Relaxed structures: SrZn3

In SrZn3, every Zn atom was replaced by Ga, In or Au. Each began in the structure of SrZn3, and the atoms and the lattice relaxed within its symmetry.

SrZn3 (R-3m), relaxed in BEEF-vdW (VASP):
{"group": "R-3m", "cell": {"a": 4.458, "c": 16.593}, "sites": [["Sr", "3a", 0, 0, 0], ["Zn", "3b", 0, 0, 0.5], ["Zn", "6c", 0, 0, 0.2001]]}

SrZn3 (R-3m), relaxed in vdW-DF-cx (SIESTA):
{"group": "R-3m", "cell": {"a": 4.284, "c": 16.263}, "sites": [["Sr", "3a", 0, 0, 0], ["Zn", "3b", 0, 0, 0.5], ["Zn", "6c", 0, 0, 0.1965]]}

SrGa3 (R-3m), relaxed in PBEsol (our DFT code):
{"group": "R-3m", "cell": {"a": 4.276, "c": 17.373}, "sites": [["Ga", "3b", 0, 0, 0.5], ["Ga", "6c", 0, 0, 0.219], ["Sr", "3a", 0, 0, 0]]}

SrGa3 (R-3m), relaxed in BEEF-vdW (VASP):
{"group": "R-3m", "cell": {"a": 4.398, "c": 17.751}, "sites": [["Ga", "3b", 0, 0, 0.5], ["Ga", "6c", 0, 0, 0.2201], ["Sr", "3a", 0, 0, 0]]}

SrGa3 (R-3m), relaxed in vdW-DF-cx (SIESTA):
{"group": "R-3m", "cell": {"a": 4.335, "c": 17.44}, "sites": [["Ga", "3b", 0, 0, 0.5], ["Ga", "6c", 0, 0, 0.2208], ["Sr", "3a", 0, 0, 0]]}

SrIn3 (R-3m), relaxed in PBEsol (our DFT code):
{"group": "R-3m", "cell": {"a": 4.832, "c": 17.418}, "sites": [["In", "3b", 0, 0, 0.5], ["In", "6c", 0, 0, 0.2275], ["Sr", "3a", 0, 0, 0]]}

SrIn3 (R-3m), relaxed in BEEF-vdW (VASP) (doubtful: it relaxed to a cell whose proportions differ from the given one's by over 8%):
{"group": "R-3m", "cell": {"a": 5.095, "c": 17.251}, "sites": [["In", "3b", 0, 0, 0.5], ["In", "6c", 0, 0, 0.2286], ["Sr", "3a", 0, 0, 0]]}

SrIn3 (R-3m), relaxed in vdW-DF-cx (SIESTA) (doubtful: it relaxed to a cell whose proportions differ from the given one's by over 8%):
{"group": "R-3m", "cell": {"a": 4.9, "c": 17.245}, "sites": [["In", "3b", 0, 0, 0.5], ["In", "6c", 0, 0, 0.2298], ["Sr", "3a", 0, 0, 0]]}

SrAu3 (R-3m), relaxed in BEEF-vdW (VASP):
{"group": "R-3m", "cell": {"a": 4.831, "c": 15.057}, "sites": [["Au", "3b", 0, 0, 0.5], ["Au", "6c", 0, 0, 0.2158], ["Sr", "3a", 0, 0, 0]]}

SrAu3 (R-3m), relaxed in vdW-DF-cx (SIESTA):
{"group": "R-3m", "cell": {"a": 4.709, "c": 14.737}, "sites": [["Au", "3b", 0, 0, 0.5], ["Au", "6c", 0, 0, 0.2134], ["Sr", "3a", 0, 0, 0]]}

SrAu3 (R-3m), held on the lattice of SrZn3, relaxed in r2SCAN (our DFT code):
{"group": "R-3m", "cell": {"a": 4.335, "c": 16.625}, "sites": [["Au", "3b", 0, 0, 0.5], ["Au", "6c", 0, 0, 0.2224], ["Sr", "3a", 0, 0, 0]]}

SrAu3 (R-3m), held on the lattice of SrZn3, relaxed in PBEsol (our DFT code):
{"group": "R-3m", "cell": {"a": 4.308, "c": 16.381}, "sites": [["Au", "3b", 0, 0, 0.5], ["Au", "6c", 0, 0, 0.2206], ["Sr", "3a", 0, 0, 0]]}

SrAu3 (R-3m), held on the lattice of SrZn3, relaxed in BEEF-vdW (VASP):
{"group": "R-3m", "cell": {"a": 4.457, "c": 16.594}, "sites": [["Au", "3b", 0, 0, 0.5], ["Au", "6c", 0, 0, 0.2238], ["Sr", "3a", 0, 0, 0]]}

SrAu3 (R-3m), held on the lattice of SrZn3, relaxed in vdW-DF-cx (SIESTA):
{"group": "R-3m", "cell": {"a": 4.284, "c": 16.262}, "sites": [["Au", "3b", 0, 0, 0.5], ["Au", "6c", 0, 0, 0.2247], ["Sr", "3a", 0, 0, 0]]}
